Relaxed structures: SnGeSi10

In SnGeSi10, one Si atom in 30 (site 1 of 10) was replaced by Al or P. All runs used one cell of 36 atoms, in which the atoms and the lattice relaxed.

Al substituting for Si (site 1 of 10) in SnGeSi10 (Cm), 1 in 30, relaxed in r2SCAN (VASP):
36
Lattice="-7.2906 -5.8518 -0.0025 -7.2906 5.8518 -0.0025 2.5764 0 -9.0556" pbc="T T T"
Si -1.236 -1.937 -8.146
Si -8.502 0 -8.149
Si -1.236 1.937 -8.146
Si -4.564 -3.897 -7.87
Si -4.564 3.897 -7.87
Si -4.569 0 -7.787
Si -3.373 -1.944 -7.155
Si -10.655 0 -7.178
Si -3.373 1.944 -7.155
Si -6.675 -3.901 -6.713
Si -6.675 0 -6.674
Si -6.675 3.901 -6.713
Si -6.876 -1.958 -5.358
Si 0.422 0 -5.367
Si -6.876 1.958 -5.358
Si -2.982 -1.967 -4.838
Si -10.277 0 -4.828
Si -2.982 1.967 -4.838
Si -9.016 -1.964 -4.277
Si -1.724 0 -4.282
Si -9.016 1.964 -4.277
Si -5.117 -1.957 -3.771
Si -12.428 0 -3.754
Si -5.117 1.957 -3.771
Si -5.36 0 -2.5
Si -5.398 -3.897 -2.442
Si -5.398 3.897 -2.442
Ge -8.577 -1.973 -1.925
Ge -1.263 0 -1.902
Ge -8.577 1.973 -1.925
Si -7.402 -3.9 -1.207
Al -7.381 0 -1.165
Si -7.402 3.9 -1.207
Sn -10.842 -1.966 -0.693
Sn -3.56 0 -0.712
Sn -10.842 1.966 -0.693

Al substituting for Si (site 1 of 10) in SnGeSi10 (Cm), 1 in 30, relaxed in PBEsol (GPAW):
36
Lattice="-7.2799 -5.8511 -0.0065 -7.2799 5.8511 -0.0065 2.5676 0 -9.0515" pbc="T T T"
Si -8.495 0 -8.153
Si -1.243 -1.934 -8.147
Si -1.243 1.934 -8.147
Si -4.561 -3.897 -7.872
Si -4.561 3.897 -7.872
Si -4.566 0 -7.779
Si -3.378 -1.946 -7.151
Si -10.649 0 -7.181
Si -3.378 1.946 -7.151
Si -6.669 -3.902 -6.718
Si -6.671 0 -6.675
Si -6.669 3.902 -6.718
Si -6.866 -1.96 -5.363
Si 0.422 0 -5.367
Si -6.866 1.96 -5.363
Si -2.979 -1.968 -4.837
Si -10.266 0 -4.833
Si -2.979 1.968 -4.837
Si -9.004 -1.962 -4.287
Si -1.725 0 -4.288
Si -9.004 1.962 -4.287
Si -5.111 -1.959 -3.773
Si -12.412 0 -3.757
Si -5.111 1.959 -3.773
Si -5.353 0 -2.507
Si -5.389 -3.896 -2.442
Si -5.389 3.896 -2.442
Ge -8.565 -1.965 -1.931
Ge -1.263 0 -1.905
Ge -8.565 1.965 -1.931
Si -7.391 -3.897 -1.205
Al -7.36 0 -1.155
Si -7.391 3.897 -1.205
Sn -10.826 -1.966 -0.697
Sn -3.557 0 -0.718
Sn -10.826 1.966 -0.697

P substituting for Si (site 1 of 10) in SnGeSi10 (Cm), 1 in 30, relaxed in r2SCAN (VASP):
36
Lattice="-7.2485 -5.8627 -0.0279 -7.2485 5.8627 -0.0279 2.5301 0 -8.9952" pbc="T T T"
Si -1.23 -1.967 -8.102
Si -8.487 0 -8.136
Si -1.23 1.967 -8.102
Si -4.561 -3.913 -7.832
Si -4.538 0 -7.84
Si -4.561 3.913 -7.832
Si -10.629 0 -7.174
Si -3.378 -1.964 -7.148
Si -3.378 1.964 -7.148
Si -6.657 -3.912 -6.683
Si -6.65 0 -6.704
Si -6.657 3.912 -6.683
Si -6.84 -1.952 -5.38
Si -6.84 1.952 -5.38
Si 0.401 0 -5.336
Si -3.009 -1.944 -4.801
Si -10.243 0 -4.848
Si -3.009 1.944 -4.801
Si -8.979 -1.947 -4.315
Si -1.739 0 -4.266
Si -8.979 1.947 -4.315
Si -12.377 0 -3.783
Si -5.155 -1.954 -3.738
Si -5.155 1.954 -3.738
Si -5.349 -3.918 -2.452
Si -5.349 3.918 -2.452
Si -5.376 0 -2.429
Ge -8.51 -1.969 -1.944
Ge -1.292 0 -1.9
Ge -8.51 1.969 -1.944
Si -7.331 -3.918 -1.21
P -7.346 0 -1.219
Si -7.331 3.918 -1.21
Sn -10.784 -1.946 -0.708
Sn -3.56 0 -0.654
Sn -10.784 1.946 -0.708

P substituting for Si (site 1 of 10) in SnGeSi10 (Cm), 1 in 30, relaxed in PBEsol (GPAW):
36
Lattice="-7.2364 -5.8627 -0.0346 -7.2364 5.8627 -0.0346 2.5175 0 -8.9889" pbc="T T T"
Si -1.237 -1.969 -8.097
Si -8.484 0 -8.14
Si -1.237 1.969 -8.097
Si -4.561 -3.913 -7.835
Si -4.534 0 -7.847
Si -4.561 3.913 -7.835
Si -10.627 0 -7.18
Si -3.386 -1.966 -7.144
Si -3.386 1.966 -7.144
Si -6.651 -3.913 -6.684
Si -6.642 0 -6.712
Si -6.651 3.913 -6.684
Si -6.829 -1.95 -5.388
Si -6.829 1.95 -5.388
Si 0.399 0 -5.332
Si -10.232 0 -4.857
Si -3.011 -1.943 -4.8
Si -3.011 1.943 -4.8
Si -8.969 -1.947 -4.332
Si -1.743 0 -4.273
Si -8.969 1.947 -4.332
Si -12.36 0 -3.79
Si -5.154 -1.953 -3.736
Si -5.154 1.953 -3.736
Si -5.336 -3.918 -2.453
Si -5.336 3.918 -2.453
Si -5.366 0 -2.429
Ge -8.494 -1.968 -1.958
Ge -8.494 1.968 -1.958
Ge -1.298 0 -1.904
Si -7.318 -3.921 -1.213
P -7.336 0 -1.22
Si -7.318 3.921 -1.213
Sn -10.761 -1.946 -0.717
Sn -3.559 0 -0.651
Sn -10.761 1.946 -0.717
